Relaxed structures: MgO

Biaxial strain was applied to MgO in the (0001) plane. Positive strain is tensile. The atoms and the rest of the lattice relaxed, so that the only stress is the imposed one.

MgO (P63mc), +0.75% biaxial strain in the (0001) plane, relaxed in PBE (VASP):
{"group": "P6_3mc", "cell": {"a": 3.337, "c": 5.056}, "sites": [["Mg", "2b", "1/3", "2/3", 0.9915], ["O", "2b", "1/3", "2/3", 0.3888]]}

MgO (P63mc), +1.5% biaxial strain in the (0001) plane, relaxed in PBE (VASP):
{"group": "P6_3mc", "cell": {"a": 3.361, "c": 4.982}, "sites": [["Mg", "2b", "1/3", "2/3", 0.9881], ["O", "2b", "1/3", "2/3", 0.3922]]}

MgO (P63mc), +2.25% biaxial strain in the (0001) plane, relaxed in PBE (VASP):
{"group": "P6_3mc", "cell": {"a": 3.386, "c": 4.857}, "sites": [["Mg", "2b", "1/3", "2/3", 0.9821], ["O", "2b", "1/3", "2/3", 0.3983]]}

MgO (P63mc), +2.25% biaxial strain in the (0001) plane, other dimensions held, relaxed in PBE (VASP):
{"group": "P6_3mc", "cell": {"a": 3.386, "c": 5.113}, "sites": [["Mg", "2b", "1/3", "2/3", 0.9917], ["O", "2b", "1/3", "2/3", 0.3886]]}
